Relaxed structures: PbS

Films of PbS with (001) faces were cut to different thicknesses. Each has the bulk's composition, and bare surfaces. The in-plane lattice was held at the bulk's, and all atoms relaxed.

The (001) surface of PbS (Fm-3m), 11.8 Å film, relaxed in PBEsol (Quantum ESPRESSO):
8
Lattice="4.1749 0 0 0 4.1749 0 0 0 21.8536" pbc="T T F"
Pb 1.566 1.566 6.563
S 3.653 3.653 6.614
S 1.566 1.566 9.292
Pb 3.653 3.653 9.36
Pb 1.566 1.566 12.493
S 3.653 3.653 12.561
S 1.566 1.566 15.24
Pb 3.653 3.653 15.291

The (001) surface of PbS (Fm-3m), 17.7 Å film, relaxed in PBEsol (Quantum ESPRESSO):
12
Lattice="4.1749 0 0 0 4.1749 0 0 0 27.756" pbc="T T F"
Pb 1.566 1.566 6.569
S 3.653 3.653 6.596
S 1.566 1.566 9.32
Pb 3.653 3.653 9.366
Pb 1.566 1.566 12.436
S 3.653 3.653 12.483
S 1.566 1.566 15.273
Pb 3.653 3.653 15.32
Pb 1.566 1.566 18.39
S 3.653 3.653 18.436
S 1.566 1.566 21.16
Pb 3.653 3.653 21.187
